Relaxed structures: Ni3In

A uniaxial stress strained Ni3In along [0001]. Positive strain is tensile. The atoms and the rest of the lattice relaxed, so that the only stress is the imposed one.

Ni3In (P63/mmc), -0.8% uniaxial strain along [0001], spin-polarized, relaxed in r2SCAN:
{"group": "P6_3/mmc", "cell": {"a": 5.301, "c": 4.151}, "sites": [["In", "2d", "1/3", "2/3", 0.75], ["Ni", "6h", 0.1557, 0.3115, 0.25]]}

Ni3In (P63/mmc), -0.8% uniaxial strain along [0001], spin-polarized, relaxed in PBEsol:
{"group": "P6_3/mmc", "cell": {"a": 5.28, "c": 4.131}, "sites": [["In", "2d", "1/3", "2/3", 0.75], ["Ni", "6h", 0.1562, 0.3124, 0.25]]}

Ni3In (P63/mmc), -0.8% uniaxial strain along [0001], spin-polarized, relaxed in HSE06 (doubtful):
{"group": "P6_3/mmc", "cell": {"a": 5.358, "c": 4.214}, "sites": [["In", "2d", "1/3", "2/3", 0.75], ["Ni", "6h", 0.1548, 0.3097, 0.25]]}

Ni3In (P63/mmc), -1.6% uniaxial strain along [0001], spin-polarized, relaxed in r2SCAN:
{"group": "P6_3/mmc", "cell": {"a": 5.314, "c": 4.118}, "sites": [["In", "2d", "1/3", "2/3", 0.75], ["Ni", "6h", 0.1554, 0.3109, 0.25]]}

Ni3In (P63/mmc), -1.6% uniaxial strain along [0001], spin-polarized, relaxed in PBEsol:
{"group": "P6_3/mmc", "cell": {"a": 5.294, "c": 4.098}, "sites": [["In", "2d", "1/3", "2/3", 0.75], ["Ni", "6h", 0.1559, 0.3118, 0.25]]}

Ni3In (P63/mmc), -1.6% uniaxial strain along [0001], spin-polarized, relaxed in HSE06 (doubtful):
{"group": "P6_3/mmc", "cell": {"a": 5.372, "c": 4.18}, "sites": [["In", "2d", "1/3", "2/3", 0.75], ["Ni", "6h", 0.1545, 0.3091, 0.25]]}

Ni3In (P63/mmc), -2.4% uniaxial strain along [0001], spin-polarized, relaxed in r2SCAN:
{"group": "P6_3/mmc", "cell": {"a": 5.329, "c": 4.084}, "sites": [["In", "2d", "1/3", "2/3", 0.75], ["Ni", "6h", 0.1552, 0.3103, 0.25]]}

Ni3In (P63/mmc), -2.4% uniaxial strain along [0001], spin-polarized, relaxed in PBEsol:
{"group": "P6_3/mmc", "cell": {"a": 5.309, "c": 4.065}, "sites": [["In", "2d", "1/3", "2/3", 0.75], ["Ni", "6h", 0.1556, 0.3111, 0.25]]}

Ni3In (P63/mmc), -2.4% uniaxial strain along [0001], spin-polarized, relaxed in HSE06 (doubtful):
{"group": "P6_3/mmc", "cell": {"a": 5.387, "c": 4.146}, "sites": [["In", "2d", "1/3", "2/3", 0.75], ["Ni", "6h", 0.1543, 0.3086, 0.25]]}

Ni3In (P63/mmc), -2.4% uniaxial strain along [0001], other dimensions held, spin-polarized, relaxed in r2SCAN:
{"group": "P6_3/mmc", "cell": {"a": 5.288, "c": 4.084}, "sites": [["In", "2d", "1/3", "2/3", 0.75], ["Ni", "6h", 0.1557, 0.3115, 0.25]]}

Ni3In (P63/mmc), -2.4% uniaxial strain along [0001], other dimensions held, spin-polarized, relaxed in PBEsol:
{"group": "P6_3/mmc", "cell": {"a": 5.266, "c": 4.065}, "sites": [["In", "2d", "1/3", "2/3", 0.75], ["Ni", "6h", 0.1562, 0.3123, 0.25]]}
